Computed properties of GdAlO3 (C2/m)

GdAlO3 was derived from GdGaO3 (C2/m; itself made from Ga2O3 by substitution) by replacing Ga by Al.

VASP relaxed the cell in PBE, with PBE PAW potentials (O, Al, Gd), a 520 eV cutoff, Gaussian smearing of 0.02 eV. A copy was also relaxed with the machine-learned potential SevenNet-l3i5.

Computing times, on virtual CPUs of a shared server
Method | k-points | One run
PBE (VASP) | 8×4×8 | 9.1 min on 16 CPUs
SevenNet-l3i5 | n/a | under 1 s on 1 CPU
One run is the wall time to compute the 10-atom cell from scratch, at fixed geometry with those k-points, plus any analysis of its bands, orbitals and charges, which differs between methods.

A machine-learned potential finds that this structure, once disturbed, distorts and gains at least 171 meV per atom. PBE: Without U the 4f levels lie too near the Fermi level. The spins were started parallel, and another order may lie lower.

The crystal is monoclinic (C2/m). Its primitive cell in extended XYZ format, in Å:
10
Lattice="0 3.211 0 -1.4439 0 6.7429 5.7568 -1.6055 -0.168" pbc="T T T"
O 4.457 0 5.086
O -0.144 1.606 1.489
O 3.16 1.605 3.134
O 1.153 0 3.441
O 2.308 0 1.053
O 2.005 1.605 5.522
Al 2.898 0 4.215
Al 1.414 1.605 2.36
Gd 4.143 1.605 0.983
Gd 0.169 0 5.592

Gd has 6 O at 2.20 to 2.44 Å; Al has 6 O at 1.79 to 2.26 Å.

At 0 K, SevenNet-l3i5 finds it unstable against strain.

Property | PBE | SevenNet-l3i5
Band gap (eV) | 3.06 | n/a
Formation energy (eV/atom) | −3.063 | −3.064
Spin moment per atom (μB) | 1.40 | n/a
Volume per atom (Å³) | 12.39 | 12.35

In PBE the valence edge is mainly O p; the conduction edge is mainly Gd f.